Trigonal BiSb3S2Te4 from first principles

The starting structure is that of BiSb3Te6 (R3m), with 1/3 of the Te replaced by S in one ordered arrangement.

VASP relaxed the cell in PBE+D3(BJ), with PBE PAW potentials (S, Sb, Te, Bi_d), a 450 eV cutoff, Gaussian smearing of 0.02 eV. A copy was also relaxed with the machine-learned potential PET-OMat-S+D3(BJ).

Computing times, on virtual CPUs of a shared server
Method | k-points | One run
PBE+D3(BJ) (VASP) | 7×7×1 | 2.8 min on 1 CPU
r2SCAN+rVV10 (VASP) | 7×7×1 | 27 min on 2 CPUs
PET-OMat-S+D3(BJ) | n/a | under 1 s on 1 CPU
One run is the wall time to compute the 10-atom cell from scratch, at fixed geometry with those k-points, plus any analysis of its bands, orbitals and charges, which differs between methods.

The formation energy's elemental references include the S8 molecule.

The crystal is trigonal (R3m). Its primitive cell in POSCAR format:
BiSb3S2Te4
1.0
-4.1791 0.0017 -0.0005
-2.0881 3.6201 -0.0005
2.0913 -1.2086 -19.2174
S Sb Te Bi
2 3 4 1
Direct
0.1081 0.1081 0.3242
0.8923 0.8923 0.677
0.7021 0.7021 0.1064
0.2989 0.2989 0.8968
0.7968 0.7968 0.3904
0.6019 0.6019 0.8058
0.3991 0.3991 0.1974
0.0005 0.0005 0.0016
0.4982 0.4982 0.4946
0.2019 0.2019 0.6058

Bi has 3 S at 2.77 and 3 Te at 3.22 Å.

Method | Formation energy (eV/atom) | Volume per atom (Å³) | Bulk modulus (GPa) | Highest TO phonon at Γ (cm⁻¹)
PBE+D3(BJ) | −0.194 | 29.07 | n/a | 225
PET-OMat-S+D3(BJ) | −0.198 | 29.65 | 36 | 216

It has no band gap in PBE+D3(BJ).

At 0 K, PBE+D3(BJ) finds no imaginary vibration at the zone centre.